Relaxed structures: BaIr2P2

In BaIr2P2, every P atom was replaced by B or Bi. Each began in the structure of BaIr2P2, and the atoms and the lattice relaxed within its symmetry.

BaIr2P2 (I4/mmm), relaxed in PBEsol (VASP):
{"group": "I4/mmm", "cell": {"a": 3.94, "c": 12.52}, "sites": [["Ba", "2a", 0, 0, 0], ["Ir", "4d", 0, 0.5, 0.25], ["P", "4e", 0, 0, 0.3533]]}

BaIr2B2 (I4/mmm), relaxed in PBEsol (VASP):
{"group": "I4/mmm", "cell": {"a": 3.918, "c": 11.262}, "sites": [["B", "4e", 0, 0, 0.3204], ["Ba", "2a", 0, 0, 0], ["Ir", "4d", 0, 0.5, 0.25]]}

BaIr2Bi2 (I4/mmm), relaxed in PBEsol (VASP):
{"group": "I4/mmm", "cell": {"a": 4.294, "c": 13.83}, "sites": [["Ba", "2a", 0, 0, 0], ["Bi", "4e", 0, 0, 0.3666], ["Ir", "4d", 0, 0.5, 0.25]]}

BaIr2B2 (I4/mmm), held on the lattice of BaIr2P2, relaxed in PBEsol (VASP):
{"group": "I4/mmm", "cell": {"a": 3.94, "c": 12.52}, "sites": [["B", "4e", 0, 0, 0.3123], ["Ba", "2a", 0, 0, 0], ["Ir", "4d", 0, 0.5, 0.25]]}
